Relaxed structures: CdS

Films of CdS with (110) faces were cut to different thicknesses. Each has the bulk's composition, and bare surfaces. The in-plane lattice was held at the bulk's, and all atoms relaxed.

The (110) surface of CdS (F-43m), 6.2 Å film, relaxed in PBEsol (Quantum ESPRESSO):
6
Lattice="5.8346 0 0 0 4.1257 0 0 0 17.1258" pbc="T T F"
S 4.351 0 6.363
Cd 3.138 2.063 6.885
Cd 5.618 0 8.563
S 1.284 2.063 8.563
Cd 3.138 2.063 10.241
S 4.351 0 10.763

The (110) surface of CdS (F-43m), 8.3 Å film, relaxed in PBEsol (Quantum ESPRESSO):
8
Lattice="5.8346 0 0 0 4.1257 0 0 0 19.1888" pbc="T T F"
S 4.33 0 6.323
Cd 3.19 2.063 7.015
Cd 5.726 0 8.391
S 1.34 2.063 8.66
S 4.258 0 10.529
Cd 2.809 2.063 10.798
Cd 0.273 0 12.174
S 1.413 2.063 12.866

The (110) surface of CdS (F-43m), 10.3 Å film, relaxed in PBEsol (Quantum ESPRESSO):
10
Lattice="5.8346 0 0 0 4.1257 0 0 0 21.2517" pbc="T T F"
S 4.388 0 6.35
Cd 3.218 2.063 6.961
Cd 5.712 0 8.482
S 1.345 2.063 8.58
S 4.309 0 10.626
Cd 2.829 2.063 10.626
S 1.345 2.063 12.672
Cd 5.712 0 12.77
Cd 3.218 2.063 14.291
S 4.388 0 14.902

The (110) surface of CdS (F-43m), 12.4 Å film, relaxed in PBEsol (Quantum ESPRESSO):
12
Lattice="5.8346 0 0 0 4.1257 0 0 0 23.3146" pbc="T T F"
S 4.385 0 6.334
Cd 3.232 2.063 6.989
Cd 5.749 0 8.434
S 1.369 2.063 8.621
S 4.305 0 10.562
Cd 2.839 2.063 10.705
Cd 5.757 0 12.609
S 1.388 2.063 12.753
S 4.286 0 14.693
Cd 2.832 2.063 14.88
Cd 0.315 0 16.326
S 1.468 2.063 16.98
